Monoclinic BiFePbO5 from first principles

The starting structure is that of PbBiVO5 (C2/m), with V replaced by Fe.

Method
VASP relaxed the atoms and the lattice in PBE+U, with PBE PAW potentials (O, Fe_pv, Pb_d, Bi), a 520 eV cutoff, Gaussian smearing of 0.05 eV, U = 5.3 eV on Fe d and 4×4×4 k-points along the computed cell's own vectors. r2SCAN was run once at that geometry, with no U, from the same starting spins. The spins are collinear and spin–orbit coupling is left out, so no moment has an orbital part. An atom's moment is the part within a sphere round it, so the atoms' moments needn't add up to the cell's. In a test, such moments on V to Ni lay typically 0.2 to 0.4 μB from measured ordered moments. In a test, a search of spin orders like the one below ended with antiparallel spins for three in four known antiferromagnets, and with parallel ones for seven in eight ferromagnets.

Computing times, on virtual CPUs of a shared Intel Xeon server
Method | k-points | Work | Runs | Total CPU time
PBE+U (VASP) | 4×4×4 | 1 cell of 16 atoms, relaxed | 7 | 80 min
r2SCAN (VASP) | 4×4×4 | 1 cell of 16 atoms, fixed geometry | 1 | 43 min
A total includes any relaxation, mostly from another method's geometry, and further runs for band edges, spin states, other properties or references, whose cells and meshes can differ.

A machine-learned potential finds that the relaxed structure, once disturbed, distorts and gains about 36 meV per atom or more. The atoms moved far, or the cell changed much in shape, as it relaxed. So its bonds may not be those of the starting structure. The PBE+U formation energy is against the pure elements, each relaxed by the same method but with no U on Fe. It includes the fitted corrections of Wang et al. (2021) that the Materials Project uses: −0.687 eV for each O and −2.256 eV for each Fe. In a test on known compounds, such values lay typically 0.05 eV per atom from measured enthalpies, and over 0.18 in one case of ten. It doesn't show whether the crystal is stable against other compounds.

Structure
The crystal is monoclinic (C2/m). Its 16-atom cell in extended XYZ format, in Å:
16
Lattice="5.8816 -3.0053 0.7378 5.8816 3.0053 0.7378 -1.59 0 6.5474" pbc="T T T"
O 5.882 1.597 0.738
O 5.882 -1.597 0.738
O 3.625 0 4.236
O 6.548 0 3.787
O 6.978 -1.642 6.338
O 3.195 -1.642 1.684
O 0.92 0 2.69
O 9.253 0 5.333
O 6.978 1.642 6.338
O 3.195 1.642 1.684
Fe 8.427 0 3.677
Fe 1.746 0 4.346
Pb 8.513 0 7.33
Pb 1.66 0 0.693
Bi 5.326 0 5.734
Bi 4.847 0 2.289

Spin moments in μB, in the same order of atoms:
PBE+U: 0.00 0.00 −0.13 0.13 −0.05 0.05 −0.16 0.16 −0.05 0.05 4.16 −4.16 0.02 −0.02 −0.01 0.01
r2SCAN: 0.00 0.00 −0.18 0.18 −0.07 0.07 −0.21 0.21 −0.07 0.07 3.92 −3.92 0.02 −0.02 −0.01 0.01

Results
Property | Method and value
Net spin moment of the 16-atom cell | PBE+U gives 0.00 μB, r2SCAN gives 0.00 μB
Formation energy | PBE+U gives −1.398 eV/atom
Volume | PBE+U gives 14.91 Å³ per atom

In PBE+U the state given has antiparallel spins that cancel, and a gap at the computed k-points. Its spins started with sizes of 5 μB on Fe. The crystal was first relaxed from a start with parallel spins, and one other pattern of signs was then tried at that geometry. That lay 11 meV per atom of Fe below the first state, so it was relaxed in its turn and is the one given. The first had parallel spins, with a net moment of 10.00 μB for this cell. An order that wasn't tried may lie lower. The relaxation kept the symmetry of the atoms and their starting spins. Any distortions of under 0.02 Å were then averaged out.